Relaxed structures: Cd2Hg2ZnTe5

In Cd2Hg2ZnTe5, one Cd atom in 6 (site 2 of 2) was replaced by Al, Sb or Bi. All runs used one cell of 30 atoms, in which the atoms and the lattice relaxed.

Cd2Hg2ZnTe5 (Cm), relaxed in PBEsol (VASP):
{"group": "Cm", "cell": {"a": 7.858, "b": 4.539, "c": 18.768, "beta": 98.06}, "sites": [["Cd", "2a", 0.101, 0.5, 0.8026], ["Cd", "2a", 0.2983, 0.5, 0.3938], ["Hg", "2a", 0.0027, 0, 0.0082], ["Hg", "2a", 0.1995, 0, 0.5985], ["Te", "2a", 0.053, 0, 0.1594], ["Te", "2a", 0.151, 0.5, 0.9535], ["Te", "2a", 0.2498, 0, 0.7496], ["Te", "2a", 0.3481, 0.5, 0.5447], ["Te", "2a", 0.4472, 0, 0.3409], ["Zn", "2a", 0.3996, 0, 0.1989]]}

Al substituting for Cd (site 2 of 2) in Cd2Hg2ZnTe5 (Cm), 1 in 6, relaxed in PBEsol (VASP):
30
Lattice="0.0062 7.9089 -0.0001 6.8587 3.9598 -0.0003 -2.2857 -1.3197 -18.312" pbc="T T T"
Hg 0.01 2.641 -18.197
Hg 4.58 2.645 -18.197
Hg 2.279 6.586 -18.198
Te -0.013 2.646 -15.391
Te 2.301 6.599 -15.393
Te 4.58 10.531 -15.392
Zn 2.277 1.326 -14.722
Zn 0.013 5.278 -14.705
Zn 4.575 5.265 -14.722
Te 2.281 1.323 -12.067
Te 4.575 5.27 -12.067
Te 0.009 5.275 -12.044
Cd 0.003 0.008 -11.103
Cd 2.296 3.955 -11.103
Cd 4.573 7.91 -11.128
Te 0 0.059 -8.278
Te 2.339 3.927 -8.278
Te 4.526 7.883 -8.297
Hg 0.001 2.72 -7.404
Hg 2.228 6.556 -7.41
Hg 4.651 10.505 -7.404
Te 0 2.768 -4.512
Te 2.174 6.525 -4.515
Te 4.692 10.481 -4.512
Al 0.005 5.273 -3.593
Cd 4.574 5.277 -3.6
Cd 2.293 9.228 -3.6
Te -0.002 5.269 -0.948
Te 2.285 1.324 -0.82
Te 4.578 5.273 -0.82

Sb substituting for Cd (site 2 of 2) in Cd2Hg2ZnTe5 (Cm), 1 in 6, relaxed in PBEsol (VASP):
30
Lattice="0.035 7.899 0.0249 6.8931 3.9798 0.0499 -2.4005 -1.3859 -18.6752" pbc="T T T"
Hg 2.198 6.522 -18.471
Hg -2.368 -1.273 -18.435
Hg 0.023 2.545 -18.41
Te -0.056 2.581 -15.605
Te 4.517 2.621 -15.58
Te 2.241 6.546 -15.636
Zn -0.043 5.227 -14.94
Zn 4.525 5.252 -14.898
Zn 2.262 9.171 -14.898
Te -0.06 5.218 -12.295
Te 4.524 5.246 -12.253
Te 2.256 9.173 -12.253
Cd 2.23 3.918 -11.335
Cd -0.04 7.851 -11.335
Cd 4.55 7.879 -11.293
Te -0.117 -0.06 -8.544
Te 2.198 3.888 -8.519
Te 4.52 7.862 -8.484
Hg -0.09 2.565 -7.577
Hg 4.486 2.599 -7.552
Hg 2.212 6.529 -7.624
Te -0.066 2.568 -4.738
Te 4.501 2.618 -4.713
Te 2.457 6.671 -4.732
Cd 2.223 1.368 -3.642
Cd 4.606 5.201 -3.617
Sb 0.156 5.343 -3.501
Te 2.312 1.347 -0.838
Te 4.632 5.288 -0.813
Te 0.085 5.302 -0.568

Bi substituting for Cd (site 2 of 2) in Cd2Hg2ZnTe5 (Cm), 1 in 6, relaxed in PBEsol (VASP):
30
Lattice="0.027 7.9381 0.0096 6.9151 3.9925 0.0191 -2.3444 -1.3536 -18.6095" pbc="T T T"
Hg 0.039 2.592 -18.366
Hg 4.579 2.715 -18.357
Hg 2.234 6.572 -18.396
Te -0.018 2.624 -15.561
Te 4.577 2.649 -15.552
Te 2.289 6.603 -15.58
Zn -0.006 5.278 -14.908
Zn 4.588 5.294 -14.887
Zn 2.305 9.249 -14.887
Te -0.014 5.273 -12.253
Te 4.586 5.292 -12.23
Te 2.302 9.248 -12.23
Cd 2.284 3.964 -11.312
Cd 0.001 7.919 -11.312
Cd 4.608 7.942 -11.299
Te -0.045 -0.02 -8.493
Te 2.274 3.948 -8.483
Te 4.598 7.937 -8.476
Hg 2.29 6.604 -7.663
Hg -0.022 2.628 -7.61
Hg 4.579 2.644 -7.601
Te 2.494 6.721 -4.758
Te -0.033 2.505 -4.738
Te 4.467 2.696 -4.729
Cd 2.268 1.346 -3.6
Bi 0.097 5.337 -3.596
Cd 4.614 5.268 -3.591
Te 2.298 1.335 -0.81
Te 4.619 5.3 -0.801
Te 0.029 5.299 -0.604
